Relaxed structures from a DFT study of interstitial Ru in HfO2 (Pca21)

They can include metastable forms and reference structures, such as a clean host or a free molecule. Learned potentials proposed many of the starting structures, and made any amorphous part.

A periodic cell (Hf64O128Ru, charge +5, atomic moments summing to 2.8 μB), relaxed in r2SCAN:
193
Lattice="0 10.0601 10.1175 0 10.0601 -10.1175 -10.4923 10.0601 0" pbc="T T T"
O -3.818 14.889 -8.853
O -1.05 10.137 -8.799
O -6.434 15.29 -8.84
O -1.882 12.84 -8.378
O -7.045 17.915 -8.234
Hf -5.41 13.894 -7.579
Hf -8.005 16.215 -7.55
Hf -0.246 8.764 -7.455
Hf -2.802 11.24 -7.538
O -9.342 20.021 -6.419
O -1.474 10.187 -6.275
O -4.037 14.9 -6.321
O -6.666 15.27 -6.308
O -8.653 17.309 -5.865
O -3.362 12.22 -5.775
O -5.96 12.91 -5.765
O -0.769 12.878 -5.816
O -3.361 17.29 -5.831
O -5.948 17.921 -5.765
O -0.759 7.822 -5.745
O -8.703 22.35 -5.539
Hf -2.464 13.903 -5.053
Hf -5.068 16.242 -5.05
Hf -7.703 18.91 -5.061
Hf -2.525 8.846 -5.016
Hf -5.096 11.22 -5.05
Hf -7.694 13.883 -5.042
Hf -10.316 16.216 -5.024
Hf -10.447 21.284 -4.991
O -9.117 19.907 -3.855
O -1.203 5.204 -3.787
O -3.877 9.842 -3.774
O -6.488 10.239 -3.755
O -1.262 10.208 -3.771
O -9.067 14.904 -3.787
O -3.852 14.873 -3.788
O -6.446 15.256 -3.801
O -1.237 15.255 -3.791
O -3.857 19.925 -3.785
O -6.481 20.297 -3.846
O -9.103 24.936 -3.789
O -1.893 12.871 -3.3
O -9.767 17.256 -3.259
O -4.533 17.25 -3.261
O -7.16 17.935 -3.297
O -1.936 17.931 -3.252
O -7.151 22.966 -3.273
O -1.917 7.866 -3.232
O -4.524 12.216 -3.247
O -7.148 12.895 -3.224
O -9.843 22.227 -3.172
Hf -8.149 11.192 -2.706
Hf -2.762 11.198 -2.584
Hf -5.375 13.917 -2.598
Hf -0.191 3.858 -2.535
Hf -2.79 6.195 -2.51
Hf -5.435 8.834 -2.514
Hf -0.158 8.879 -2.532
Hf -0.17 13.886 -2.512
Hf -8.033 16.291 -2.546
Hf -2.804 16.257 -2.534
Hf -5.41 18.954 -2.537
Hf -8.05 21.28 -2.547
O -1.409 5.212 -1.263
O -6.976 10.129 -1.262
O -9.29 14.916 -1.263
O -4.049 14.866 -1.252
O -6.615 15.23 -1.298
O -1.391 15.308 -1.272
O -9.26 19.901 -1.288
O -4.056 19.913 -1.252
O -6.653 20.298 -1.295
O -9.276 24.944 -1.268
O -4.018 9.853 -1.24
O -1.401 10.247 -1.248
O -1.502 20.323 -1.197
O -8.624 27.294 -0.859
O -3.172 12.338 -0.831
O -8.547 12.36 -0.771
O -5.951 17.913 -0.76
O -3.345 22.314 -0.752
O -0.676 2.858 -0.744
O -3.328 7.204 -0.729
O -5.992 7.859 -0.71
O -0.663 7.874 -0.741
O -5.94 12.642 -0.652
O -0.658 12.954 -0.691
O -8.539 17.215 -0.707
O -3.318 17.241 -0.722
O -0.721 17.939 -0.747
O -8.541 22.281 -0.739
O -5.949 22.978 -0.706
Hf -2.456 3.845 -0.003
Hf -5.044 6.162 0.004
Hf -2.352 8.815 0.019
Hf -10.432 11.253 0.048
Hf -2.365 14.007 0.013
Hf -7.77 14.189 -0.026
Hf -10.335 16.281 0.024
Hf -5.033 16.293 0
Hf -7.675 18.945 -0.011
Hf -2.448 18.922 0.019
Hf -10.281 21.292 -0.004
Hf -5.058 21.292 0.008
Hf -7.697 23.963 0.008
Hf -10.321 26.319 -0.047
Hf -4.489 11.274 0.138
Hf -7.733 8.545 0.159
Ru -7.188 11.387 0.17
O -8.568 10.297 1.048
O -6.051 10.152 1.097
O -6.441 15.208 1.249
O -9.014 19.941 1.249
O -1.2 5.188 1.265
O -1.079 10.241 1.31
O -9.06 14.94 1.288
O -3.798 14.908 1.279
O -1.157 15.319 1.279
O -3.759 19.944 1.287
O -6.411 20.286 1.255
O -9.07 25.049 1.27
O -3.547 9.937 1.357
O -7.183 12.746 1.58
O -9.56 27.627 1.556
O -4.471 7.225 1.759
O -1.846 7.829 1.775
O -1.868 12.935 1.768
O -9.758 17.259 1.808
O -4.519 17.259 1.797
O -7.132 17.923 1.796
O -1.887 17.883 1.824
O -9.731 22.324 1.786
O -4.528 22.286 1.82
O -7.152 22.988 1.817
O -9.762 12.269 1.886
O -4.409 12.296 1.879
Hf -2.774 6.183 2.529
Hf -0.129 8.864 2.547
Hf -0.146 13.905 2.524
Hf -5.4 18.944 2.53
Hf -8.019 21.29 2.529
Hf -0.204 3.859 2.558
Hf -5.29 8.817 2.628
Hf -5.353 13.964 2.552
Hf -2.788 16.244 2.558
Hf -8.039 16.314 2.579
Hf -2.627 11.314 2.688
Hf -8.091 11.434 2.947
O -6.688 10.161 3.705
O -1.426 5.2 3.801
O -4.024 9.91 3.832
O -9.277 14.877 3.803
O -4.054 14.871 3.813
O -6.63 15.255 3.784
O -1.409 15.25 3.809
O -9.27 19.927 3.773
O -4.063 19.912 3.819
O -6.656 20.297 3.803
O -9.276 24.957 3.799
O -1.391 10.192 3.851
O -6.176 12.751 4.099
O -0.774 12.833 4.249
O -0.719 7.856 4.341
O -8.585 17.245 4.344
O -3.352 17.231 4.339
O -5.966 17.921 4.315
O -3.374 12.27 4.394
O -8.587 22.272 4.36
Hf -7.685 18.921 5.04
Hf -10.344 21.26 5.034
Hf -2.456 8.851 5.099
Hf -5.084 11.232 5.074
Hf -2.448 13.927 5.104
Hf -7.692 13.991 5.116
Hf -10.355 16.251 5.077
Hf -5.078 16.272 5.076
O -3.833 14.917 6.329
O -6.455 15.256 6.315
O -9.117 19.878 6.268
O -1.223 10.252 6.361
O -4.558 12.239 6.834
O -7.142 17.914 6.835
O -9.795 22.317 6.805
O -1.911 12.915 6.873
O -9.798 17.251 6.851
O -4.544 17.275 6.868
Hf -8.048 16.23 7.546
Hf -0.198 8.869 7.604
Hf -2.808 11.221 7.598
Hf -5.417 13.896 7.627
O -6.666 15.274 8.85
O -9.468 20.108 8.794
O -4.03 14.897 8.855

A periodic cell (Hf32O64Ru, charge +4, atomic moments summing to 1.9 μB), relaxed in r2SCAN:
97
Lattice="10.4923 0 0 5.2462 -10.0601 0 5.2462 0 -10.1175" pbc="T T T"
Hf 10.607 -8.875 -10.079
Hf 18.596 -6.104 -10.111
Hf 13.396 -1.234 -10.094
Hf 16.485 -8.836 -10.031
Ru 13.803 -8.678 -9.853
O 12.381 -9.886 -8.999
O 14.955 -9.886 -8.951
O 14.53 -4.856 -8.854
O 20.083 -10.026 -8.806
O 11.898 -5.166 -8.832
O 17.171 -5.154 -8.841
O 9.294 -4.788 -8.842
O 12.282 -0.031 -8.819
O 13.784 -7.275 -8.414
O 8.623 -7.215 -8.383
O 11.235 -2.793 -8.354
O 6.049 -2.72 -8.448
O 16.572 -7.793 -8.257
O 13.857 -2.246 -8.295
O 8.6 -2.139 -8.329
O 11.192 -7.833 -8.249
Hf 10.281 -6.178 -7.569
Hf 15.609 -6.161 -7.574
Hf 7.709 -3.827 -7.575
Hf 12.914 -3.844 -7.533
Hf 10.346 -1.231 -7.498
Hf 18.301 -8.779 -7.401
Hf 5.023 -1.323 -7.431
Hf 12.81 -8.731 -7.258
O 14.251 -9.915 -6.367
O 6.367 -0.129 -6.358
O 6.439 -5.221 -6.314
O 11.677 -5.231 -6.306
O 9.041 -4.846 -6.305
O 14.325 -4.848 -6.329
O 11.646 -0.148 -6.327
O 9.019 -9.949 -6.241
O 14.872 -7.288 -5.938
O 7.05 -2.805 -5.856
O 9.657 -7.28 -5.846
O 12.322 -2.851 -5.802
O 9.715 -2.213 -5.801
O 7.085 -7.866 -5.687
O 4.442 -2.244 -5.711
O 12.266 -7.836 -5.573
Hf 15.829 -8.884 -5.085
Hf 7.988 -1.197 -5.06
Hf 10.54 -8.902 -4.974
Hf 8.014 -6.186 -5.012
Hf 13.278 -6.152 -5.02
Hf 5.399 -3.891 -5.021
Hf 10.611 -3.88 -5.039
Hf 13.208 -1.225 -5.004
O 14.475 -9.876 -3.822
O 11.847 -5.256 -3.785
O 6.629 -5.206 -3.78
O 9.258 -4.872 -3.785
O 14.487 -4.847 -3.8
O 6.597 -0.215 -3.825
O 11.814 -0.217 -3.824
O 9.2 -9.896 -3.741
O 5.914 -7.887 -3.265
O 13.845 -7.21 -3.294
O 11.186 -2.859 -3.283
O 8.557 -2.176 -3.293
O 11.148 -7.948 -3.166
O 8.574 -7.229 -3.228
O 5.942 -2.852 -3.243
O 3.305 -2.186 -3.216
Hf 7.605 -8.932 -2.665
Hf 12.971 -8.913 -2.607
Hf 12.914 -3.886 -2.566
Hf 5.059 -6.204 -2.515
Hf 10.335 -6.224 -2.548
Hf 7.693 -3.828 -2.541
Hf 5.073 -1.192 -2.52
Hf 10.298 -1.172 -2.537
O 8.892 -9.918 -1.271
O 11.686 -5.268 -1.251
O 6.469 -5.189 -1.264
O 9.117 -4.853 -1.289
O 3.849 -4.802 -1.28
O 6.506 -0.221 -1.262
O 1.134 -0.14 -1.268
O 14.309 -9.85 -1.242
O 12.576 -7.774 -0.847
O 12.377 -2.933 -0.795
O 9.8 -2.213 -0.781
O 7.195 -7.779 -0.745
O 4.617 -7.15 -0.705
O 7.194 -2.878 -0.712
O 4.534 -2.153 -0.732
O 9.787 -7.333 -0.569
Hf 7.992 -5.93 -0.01
Hf 10.672 -3.874 -0.019
Hf 5.422 -3.813 -0.005
Hf 2.753 -1.382 -0.018

A periodic cell (Hf64O128Ru, charge +4, atomic moments summing to 1.9 μB), relaxed in r2SCAN:
193
Lattice="0 10.0601 10.1175 0 10.0601 -10.1175 -10.4923 10.0601 0" pbc="T T T"
O -3.828 14.912 -8.853
O -1.083 10.16 -8.804
O -6.445 15.307 -8.846
O -1.916 12.884 -8.344
O -7.114 17.965 -8.311
Hf -5.422 13.919 -7.583
Hf -8.027 16.261 -7.578
Hf -0.269 8.772 -7.456
Hf -2.811 11.253 -7.542
O -9.383 19.997 -6.367
O -1.493 10.209 -6.273
O -4.044 14.912 -6.321
O -6.673 15.292 -6.317
O -3.365 12.233 -5.766
O -5.963 12.928 -5.765
O -0.764 12.902 -5.805
O -8.64 17.313 -5.838
O -3.368 17.294 -5.813
O -5.973 17.931 -5.785
O -0.771 7.836 -5.738
O -8.685 22.349 -5.598
Hf -5.099 11.237 -5.054
Hf -7.697 13.909 -5.05
Hf -2.468 13.92 -5.056
Hf -5.08 16.252 -5.054
Hf -2.526 8.858 -5.017
Hf -10.32 16.226 -5.032
Hf -7.72 18.933 -5.046
Hf -10.436 21.308 -4.987
O -1.209 5.216 -3.785
O -3.876 9.863 -3.783
O -6.49 10.249 -3.778
O -1.256 10.22 -3.772
O -9.08 14.905 -3.789
O -3.863 14.882 -3.788
O -6.456 15.265 -3.8
O -1.242 15.27 -3.79
O -9.111 19.926 -3.825
O -3.852 19.931 -3.791
O -6.474 20.309 -3.83
O -9.103 24.946 -3.795
O -1.895 12.885 -3.3
O -9.772 17.268 -3.259
O -4.543 17.258 -3.257
O -7.16 17.948 -3.284
O -7.16 22.98 -3.26
O -1.924 7.883 -3.223
O -4.536 12.223 -3.233
O -7.154 12.909 -3.214
O -1.936 17.942 -3.248
O -9.833 22.252 -3.18
Hf -8.11 11.192 -2.68
Hf -2.759 11.21 -2.583
Hf -5.389 13.924 -2.58
Hf -0.19 3.859 -2.525
Hf -2.792 6.204 -2.509
Hf -5.427 8.863 -2.526
Hf -0.16 8.889 -2.526
Hf -0.173 13.905 -2.511
Hf -8.042 16.298 -2.548
Hf -2.811 16.267 -2.535
Hf -5.412 18.964 -2.533
Hf -8.045 21.293 -2.532
O -1.406 5.215 -1.261
O -4 9.862 -1.258
O -6.871 10.187 -1.278
O -1.398 10.263 -1.252
O -9.277 14.921 -1.262
O -4.048 14.881 -1.253
O -6.613 15.275 -1.296
O -1.401 15.311 -1.269
O -9.266 19.916 -1.273
O -4.045 19.927 -1.256
O -6.652 20.31 -1.286
O -9.277 24.953 -1.271
O -3.191 12.342 -0.827
O -8.617 27.287 -0.809
O -0.68 2.858 -0.724
O -3.319 7.205 -0.718
O -5.962 7.878 -0.737
O -0.668 7.885 -0.736
O -8.574 12.357 -0.744
O -0.664 12.963 -0.69
O -8.543 17.235 -0.713
O -3.319 17.256 -0.721
O -5.944 17.942 -0.74
O -0.719 17.948 -0.727
O -8.544 22.291 -0.725
O -3.333 22.313 -0.737
O -5.945 22.991 -0.707
O -5.976 12.767 -0.578
Hf -2.458 3.856 0.004
Hf -5.052 6.183 -0.002
Hf -7.717 8.661 0.016
Hf -2.365 8.841 0.016
Hf -10.417 11.233 0.039
Hf -2.379 14.006 0.02
Hf -7.735 14.198 -0.015
Hf -10.333 16.284 0.019
Hf -5.038 16.305 0.001
Hf -2.453 18.937 0.017
Hf -7.681 18.957 -0.003
Hf -10.286 21.304 0.005
Hf -5.062 21.304 0.009
Hf -7.697 23.979 0.007
Hf -10.331 26.32 -0.026
Hf -4.561 11.287 0.09
Ru -7.233 11.441 0.252
O -8.656 10.21 1.117
O -6.087 10.216 1.158
O -1.205 5.211 1.266
O -3.577 9.967 1.308
O -1.09 10.239 1.297
O -9.068 14.946 1.285
O -3.812 14.92 1.276
O -6.453 15.265 1.256
O -1.18 15.316 1.282
O -9.014 19.956 1.259
O -3.776 19.958 1.281
O -6.417 20.304 1.26
O -9.074 25.024 1.268
O -7.206 12.834 1.7
O -9.686 27.497 1.675
O -4.499 7.241 1.77
O -1.867 7.857 1.791
O -1.871 12.936 1.781
O -9.766 17.278 1.797
O -4.534 17.27 1.803
O -7.149 17.948 1.81
O -1.931 17.914 1.832
O -9.746 22.321 1.809
O -4.541 22.301 1.824
O -7.158 23.001 1.819
O -9.818 12.268 1.862
O -4.419 12.309 1.856
Hf -2.785 6.207 2.531
Hf -0.134 8.882 2.545
Hf -0.149 13.915 2.532
Hf -5.374 13.96 2.546
Hf -5.41 18.955 2.532
Hf -8.021 21.305 2.534
Hf -0.209 3.876 2.553
Hf -5.352 8.83 2.618
Hf -8.047 16.32 2.576
Hf -2.804 16.252 2.56
Hf -2.664 11.303 2.654
Hf -8.167 11.367 2.848
O -6.717 10.201 3.734
O -1.434 5.219 3.8
O -4.044 9.913 3.805
O -1.395 10.221 3.841
O -9.292 14.9 3.8
O -4.053 14.882 3.807
O -6.647 15.272 3.783
O -1.413 15.266 3.809
O -9.274 19.94 3.784
O -4.073 19.929 3.813
O -6.661 20.31 3.801
O -9.275 24.971 3.796
O -6.068 12.837 4.206
O -0.721 7.872 4.345
O -0.744 12.875 4.292
O -3.359 17.244 4.342
O -8.596 17.261 4.346
O -5.971 17.935 4.328
O -3.345 12.256 4.395
O -8.582 22.283 4.377
Hf -7.692 18.933 5.042
Hf -10.34 21.279 5.049
Hf -2.455 8.868 5.09
Hf -5.084 11.245 5.072
Hf -2.449 13.931 5.099
Hf -7.691 13.977 5.099
Hf -10.355 16.262 5.078
Hf -5.083 16.274 5.072
O -3.839 14.92 6.329
O -6.464 15.272 6.315
O -9.114 19.893 6.285
O -1.223 10.256 6.357
O -4.552 12.24 6.854
O -1.912 12.924 6.881
O -9.8 17.256 6.866
O -4.544 17.285 6.865
O -7.158 17.937 6.856
O -9.796 22.3 6.854
Hf -0.194 8.877 7.606
Hf -2.808 11.231 7.596
Hf -5.419 13.909 7.616
Hf -8.05 16.235 7.552
O -6.662 15.286 8.847
O -9.391 20.022 8.838
O -1.467 10.265 8.904
O -4.032 14.905 8.855

A periodic cell (Hf32O64Ru, charge -2), relaxed in r2SCAN:
97
Lattice="10.4923 0 0 5.2462 -10.0601 0 5.2462 0 -10.1175" pbc="T T T"
Hf 13.328 -6.218 -10.086
Hf 18.394 -6.236 -10.103
Hf 10.657 -3.826 -10.088
Hf 15.896 -3.837 -10.05
Hf 13.255 -1.125 -10.077
O 11.588 -0.546 -9.085
O 16.361 -7.315 -9.014
O 14.391 -9.8 -8.897
O 17.253 -5.012 -8.865
O 6.589 -0.201 -8.86
O 19.742 -9.828 -8.788
O 11.927 -5.232 -8.847
O 14.527 -4.839 -8.837
O 9.325 -4.73 -8.834
O 11.136 -7.896 -8.264
O 8.613 -6.965 -8.336
O 13.808 -2.16 -8.288
O 8.539 -2.146 -8.329
O 13.763 -7.175 -8.221
O 11.187 -2.97 -8.195
O 5.943 -2.841 -8.243
Ru 16.605 -8.859 -7.742
Hf 12.931 -8.912 -7.597
Hf 10.39 -6.082 -7.638
Hf 12.98 -3.868 -7.569
Hf 7.749 -3.841 -7.562
Hf 5.075 -1.194 -7.567
Hf 10.269 -1.208 -7.599
Hf 15.589 -6.32 -7.455
Hf 8.322 -8.54 -7.229
O 14.279 -9.928 -6.326
O 6.52 -5.282 -6.289
O 11.73 -5.248 -6.29
O 9.139 -4.861 -6.305
O 14.341 -4.851 -6.286
O 11.697 -0.334 -6.283
O 6.489 -0.224 -6.339
O 9.219 -10.013 -6.19
O 9.722 -7.304 -5.914
O 4.54 -2.246 -5.752
O 9.751 -2.234 -5.76
O 12.424 -7.908 -5.74
O 7.164 -2.897 -5.734
O 12.438 -2.908 -5.721
O 15.032 -7.112 -5.538
O 7.388 -8.018 -5.293
Hf 15.973 -8.864 -5.102
Hf 8.053 -1.201 -5.051
Hf 10.726 -8.931 -5.033
Hf 13.284 -6.196 -5.003
Hf 8.053 -6.148 -4.963
Hf 5.417 -3.899 -5.038
Hf 10.689 -3.858 -5.041
Hf 13.27 -1.209 -5.011
O 9.287 -9.858 -3.757
O 14.536 -9.882 -3.81
O 11.903 -5.203 -3.752
O 9.289 -4.822 -3.781
O 6.651 -0.207 -3.846
O 11.903 -0.207 -3.759
O 6.655 -5.213 -3.746
O 14.52 -4.815 -3.747
O 11.192 -7.874 -3.31
O 13.79 -7.167 -3.192
O 8.573 -7.12 -3.191
O 5.941 -2.863 -3.228
O 11.178 -2.843 -3.241
O 3.309 -2.18 -3.225
O 8.562 -2.161 -3.202
O 5.906 -7.897 -3.112
Hf 12.972 -8.909 -2.586
Hf 7.684 -8.839 -2.556
Hf 5.033 -6.207 -2.466
Hf 10.311 -6.203 -2.507
Hf 7.681 -3.834 -2.474
Hf 12.925 -3.849 -2.481
Hf 5.054 -1.182 -2.527
Hf 10.323 -1.156 -2.505
O 6.493 -0.181 -1.393
O 9.05 -9.902 -1.299
O 1.203 -0.161 -1.26
O 14.33 -9.843 -1.247
O 6.427 -5.195 -1.232
O 11.633 -5.203 -1.225
O 3.76 -4.857 -1.227
O 9.062 -4.824 -1.243
O 12.408 -7.89 -0.9
O 9.645 -7.27 -0.889
O 7.13 -7.883 -0.661
O 4.501 -7.176 -0.658
O 1.88 -2.817 -0.731
O 7.165 -2.836 -0.686
O 4.514 -2.181 -0.732
O 9.783 -2.144 -0.68
Hf 10.658 -8.897 -0.128
Hf 5.399 -8.866 0.001
Hf 2.758 -1.129 -0.014

A periodic cell (Hf64O128Ru, charge -2), relaxed in r2SCAN:
193
Lattice="0 10.0601 10.1175 0 10.0601 -10.1175 -10.4923 10.0601 0" pbc="T T T"
O -6.454 15.282 -8.862
O -9.084 19.934 -8.856
O -1.199 10.276 -8.787
O -1.861 13.139 -8.359
O -7.173 17.953 -8.307
Hf -0.149 8.836 -7.573
Hf -8.007 16.234 -7.593
Hf -5.389 13.809 -7.462
Hf -2.156 11.578 -7.219
O -3.962 14.851 -6.3
O -6.642 15.295 -6.305
O -9.229 19.905 -6.321
O -1.241 10.109 -6.187
O -0.753 12.821 -5.906
O -0.706 7.804 -5.794
O -8.558 17.249 -5.78
O -3.322 17.247 -5.753
O -5.933 17.956 -5.773
O -8.589 22.301 -5.797
O -5.944 13.018 -5.533
O -3.083 12.108 -5.28
Hf -5.008 11.264 -5.109
Hf -10.307 16.235 -5.052
Hf -5.067 16.246 -5.069
Hf -7.676 18.936 -5.071
Hf -2.46 8.843 -5.03
Hf -7.707 13.925 -5.019
Hf -10.236 21.253 -5.007
Hf -2.413 13.977 -4.949
O -3.834 19.919 -3.885
O -1.208 5.22 -3.793
O -3.838 9.842 -3.787
O -6.458 10.265 -3.82
O -9.087 14.911 -3.774
O -3.83 14.915 -3.768
O -6.458 15.311 -3.778
O -1.18 15.296 -3.779
O -9.037 19.959 -3.784
O -6.434 20.308 -3.826
O -9.062 24.975 -3.795
O -1.189 10.259 -3.749
O -7.178 22.971 -3.363
O -9.789 17.282 -3.254
O -4.536 17.253 -3.256
O -7.171 17.944 -3.271
O -1.916 7.88 -3.232
O -7.217 12.968 -3.152
O -1.918 17.951 -3.247
O -9.776 22.317 -3.245
O -4.575 12.221 -3.13
O -1.884 13.004 -3.112
Hf -2.806 11.264 -2.574
Hf -5.418 18.931 -2.568
Hf -0.205 3.849 -2.505
Hf -2.818 6.203 -2.522
Hf -5.412 8.909 -2.546
Hf -0.172 8.895 -2.51
Hf -8.041 11.237 -2.533
Hf -5.436 13.921 -2.514
Hf -0.139 13.938 -2.482
Hf -8.046 16.274 -2.523
Hf -2.801 16.293 -2.49
Hf -8.003 21.344 -2.502
O -3.992 19.931 -1.411
O -1.476 5.199 -1.261
O -4.033 9.892 -1.284
O -6.656 10.266 -1.28
O -1.425 10.272 -1.262
O -9.309 14.907 -1.259
O -4.049 14.922 -1.256
O -6.68 15.283 -1.259
O -1.402 15.302 -1.257
O -9.288 19.953 -1.272
O -6.668 20.249 -1.327
O -9.262 24.982 -1.25
O -6.128 22.865 -0.975
O -3.328 22.297 -0.937
O -3.342 7.239 -0.753
O -5.962 17.924 -0.76
O -0.735 2.858 -0.712
O -5.946 7.915 -0.708
O -0.716 7.908 -0.719
O -8.587 12.227 -0.702
O -3.311 12.234 -0.697
O -5.95 12.943 -0.681
O -0.677 12.953 -0.672
O -8.589 17.28 -0.738
O -3.324 17.273 -0.695
O -0.703 17.951 -0.711
O -8.607 22.302 -0.705
O -8.573 27.337 -0.718
Hf -5.072 21.282 -0.16
Hf -2.588 3.818 -0.009
Hf -5.074 6.219 0.042
Hf -7.687 8.897 -0.005
Hf -2.472 8.915 -0.02
Hf -10.332 11.242 -0.007
Hf -5.065 11.245 -0.019
Hf -7.697 13.916 -0.01
Hf -2.446 13.92 -0.004
Hf -10.33 16.289 -0.017
Hf -5.079 16.279 0.022
Hf -7.708 18.969 -0.024
Hf -2.476 18.987 0.039
Hf -10.336 21.299 0.005
Hf -7.656 23.975 0.027
Hf -10.315 26.332 0.009
O -4.145 19.576 1.024
O -4.631 22.875 1.072
O -3.716 5.059 1.226
O -3.846 9.89 1.232
O -6.466 10.267 1.244
O -6.588 20.376 1.2
O -1.147 5.343 1.277
O -1.233 10.273 1.258
O -9.058 14.926 1.258
O -3.821 14.871 1.257
O -6.463 15.268 1.25
O -1.208 15.291 1.264
O -9.131 19.905 1.252
O -9.082 24.952 1.261
O -4.535 7.255 1.839
O -1.926 7.939 1.806
O -4.551 12.226 1.808
O -9.82 12.252 1.813
O -7.184 12.925 1.809
O -1.92 12.929 1.809
O -9.777 17.276 1.815
O -7.174 17.934 1.751
O -1.923 17.954 1.822
O -9.803 22.275 1.824
O -9.771 27.301 1.81
O -4.582 17.139 1.898
O -7.208 23.012 1.884
Ru -4.375 21.329 2.346
Hf -0.108 3.979 2.476
Hf -2.74 6.244 2.542
Hf -5.425 8.907 2.513
Hf -0.174 8.907 2.513
Hf -8.053 11.237 2.516
Hf -2.793 11.237 2.511
Hf -5.413 13.92 2.51
Hf -0.169 13.916 2.521
Hf -8.026 16.286 2.525
Hf -2.799 16.251 2.535
Hf -5.476 18.91 2.517
Hf -8.048 21.277 2.517
O -4.028 9.868 3.744
O -1.349 5.219 3.812
O -6.656 10.26 3.771
O -1.418 10.252 3.783
O -9.259 14.915 3.799
O -4.032 14.872 3.788
O -6.65 15.282 3.769
O -1.408 15.251 3.787
O -4.024 19.808 3.805
O -9.307 19.939 3.793
O -6.717 20.247 3.778
O -9.271 24.95 3.788
O -0.705 7.88 4.323
O -3.317 12.227 4.311
O -5.957 12.919 4.298
O -0.692 12.912 4.322
O -8.576 17.273 4.329
O -3.304 17.212 4.376
O -5.986 17.901 4.362
O -8.553 22.283 4.38
Hf -2.442 8.881 5.036
Hf -5.072 11.232 5.014
Hf -7.689 13.93 5.023
Hf -2.445 13.91 5.049
Hf -5.066 16.256 5.048
Hf -10.296 16.287 5.067
Hf -7.698 18.956 5.078
Hf -10.311 21.305 5.06
O -1.195 10.226 6.308
O -3.821 14.898 6.319
O -6.456 15.281 6.302
O -9.083 19.935 6.327
O -4.534 12.238 6.774
O -1.894 12.904 6.811
O -9.781 17.273 6.874
O -4.553 17.265 6.856
O -7.166 17.962 6.895
O -9.799 22.291 6.884
Hf -2.783 11.204 7.499
Hf -5.436 13.899 7.544
Hf -0.173 8.886 7.609
Hf -8.025 16.27 7.601
O -6.665 15.275 8.845
O -1.403 10.263 8.86
O -4.106 14.903 8.85
O -9.277 19.936 8.851

A periodic cell (Hf32O64Ru, charge -2), relaxed in r2SCAN:
97
Lattice="10.4923 0 0 5.2462 -10.0601 0 5.2462 0 -10.1175" pbc="T T T"
Hf 10.667 -8.88 -10.115
Hf 8.029 -1.191 -10.112
O 17.167 -5.411 -9.028
O 9.29 -4.889 -8.986
O 14.453 -4.831 -8.988
O 14.517 -9.878 -8.873
O 19.762 -9.827 -8.88
O 11.863 -5.24 -8.914
O 11.883 -0.196 -8.884
O 6.68 -0.173 -8.806
O 13.838 -7.188 -8.37
O 8.565 -2.229 -8.407
O 11.204 -7.887 -8.312
O 16.438 -7.914 -8.311
O 8.583 -7.218 -8.345
O 11.127 -2.883 -8.323
O 13.708 -2.091 -8.27
Ru 15.544 -3.366 -7.957
Hf 7.638 -3.997 -7.768
Hf 10.302 -6.194 -7.659
Hf 18.171 -8.887 -7.625
Hf 12.977 -8.833 -7.578
Hf 15.596 -6.139 -7.636
Hf 12.843 -3.853 -7.624
Hf 10.267 -1.184 -7.618
Hf 5.144 -0.999 -7.452
O 6.529 -2.555 -6.833
O 14.326 -9.874 -6.359
O 11.666 -5.201 -6.39
O 14.283 -4.874 -6.424
O 9.075 -4.83 -6.42
O 11.683 -0.208 -6.355
O 9.065 -9.829 -6.317
O 6.569 -5.308 -6.311
O 6.497 -0.047 -6.223
O 7.178 -7.923 -5.778
O 12.411 -7.819 -5.792
O 9.788 -7.177 -5.807
O 15.046 -7.197 -5.815
O 12.389 -2.857 -5.782
O 9.728 -2.166 -5.793
O 4.536 -2.046 -5.471
Hf 15.905 -8.88 -5.105
Hf 8.041 -6.19 -5.101
Hf 13.309 -6.168 -5.106
Hf 10.625 -3.868 -5.12
Hf 5.565 -3.773 -5.078
Hf 10.643 -8.829 -5.027
Hf 8.023 -1.202 -4.984
Hf 13.252 -1.153 -5.047
O 7.442 -3.142 -4.728
O 14.488 -9.858 -3.856
O 11.896 -5.201 -3.9
O 9.29 -4.871 -3.874
O 14.527 -4.796 -3.899
O 9.234 -9.813 -3.791
O 6.598 -5.322 -3.803
O 6.61 -0.215 -3.763
O 11.866 -0.177 -3.804
O 5.924 -7.918 -3.259
O 11.212 -7.884 -3.258
O 8.569 -7.21 -3.269
O 13.812 -7.176 -3.263
O 11.137 -2.877 -3.269
O 3.213 -2.082 -3.169
O 5.761 -2.954 -2.978
O 8.554 -1.976 -3.006
Hf 7.649 -3.78 -2.656
Hf 5.092 -6.175 -2.602
Hf 10.309 -6.197 -2.59
Hf 12.963 -3.869 -2.632
Hf 7.683 -8.876 -2.541
Hf 12.948 -8.898 -2.541
Hf 5.019 -1.153 -2.519
Hf 10.339 -1.141 -2.528
O 11.783 -5.286 -1.422
O 3.864 -4.82 -1.369
O 9.077 -4.837 -1.4
O 9.071 -9.848 -1.266
O 14.355 -9.818 -1.287
O 6.48 -5.219 -1.314
O 6.451 -0.184 -1.274
O 1.22 -0.184 -1.244
O 4.589 -7.202 -0.761
O 9.803 -7.18 -0.766
O 1.94 -2.893 -0.772
O 7.176 -7.884 -0.733
O 12.423 -7.927 -0.739
O 7.196 -2.871 -0.669
O 4.537 -2.117 -0.686
O 9.814 -2.122 -0.741
Hf 10.684 -3.857 -0.245
Hf 8.035 -6.173 -0.078
Hf 13.332 -6.227 -0.121
Hf 5.425 -3.839 -0.087
Hf 10.657 -8.877 -0.004
Hf 8.06 -1.164 -0.017
